Monoclinic Ir4In3Pb3 from first principles

This crystal was modelled from Ir2In3 (P-3m1) by making a 2 + 2 superlattice of In and Pb (11-20) planes.

The geometry is from r2SCAN (our DFT code, 500 eV cutoff) under symmetry constraints. Values from the hybrid HSE06 (our DFT code) and PBEsol (our DFT code) follow a separate relaxation.

Computing times, on virtual CPUs of a shared AMD EPYC server
Method | k-points | One run
r2SCAN (our DFT code) | 6×4×4 | 2.9 min on 2 CPUs
r2SCAN (VASP) | 6×4×4 | not given
PBEsol (our DFT code) | 6×4×4 | 2.7 min on 2 CPUs
OFR2 (VASP) | 6×4×4 | not given
HSE06 (our DFT code) | 6×4×4 | 2.7 min on 16 CPUs
One run is the wall time to compute the 20-atom cell from scratch, at fixed geometry with those k-points, plus any analysis of its bands, orbitals and charges, which differs between methods.

HSE06 tends to make a metal's bands too wide and its moments too large, so a GGA is often nearer to measurement. The density of states is a broadened average over interpolated bands, and can be 20% or more from the value at the Fermi level itself.

The crystal is monoclinic (P2/c). Its primitive cell in extended XYZ format, in Å:
20
Lattice="5.5782 -0.0121 0 -0.0169 8.0285 0 0 0 9.2663" pbc="T T T"
Pb 0 0 9.237
Pb -0.008 4.014 2.346
Pb 1.958 5.385 9.171
Pb 1.967 1.371 2.412
Pb 3.603 2.631 9.171
Pb 3.595 6.645 2.412
In 0 0 4.653
In -0.008 4.014 6.93
In 1.946 5.297 4.735
In 1.955 1.283 6.848
In 3.615 2.719 4.735
In 3.607 6.734 6.848
Ir 4.706 5.327 9.209
Ir 4.714 5.345 4.692
Ir 4.714 1.313 2.374
Ir 4.723 1.331 6.891
Ir 0.855 2.689 9.209
Ir 0.847 2.671 4.692
Ir 0.847 6.703 2.374
Ir 0.839 6.685 6.891

Property | r2SCAN | HSE06 | PBEsol
Formation energy (eV/atom) | 0.027 | −0.019 | 0.110
Volume per atom (Å³) | 20.75 | 20.52 | 20.43
Bulk modulus (GPa) | n/a | n/a | 132
Density of states within 0.4 eV of E_F (states/eV per atom) | 0.43 | 0.32 | 0.45
Shear modulus (GPa) | n/a | n/a | 36
Debye temperature from elasticity (K) | n/a | n/a | 196

It has no band gap in r2SCAN. It has none in HSE06 either.

At 0 K, PBEsol finds no imaginary vibration at the zone centre. In r2SCAN it is unstable against its elements.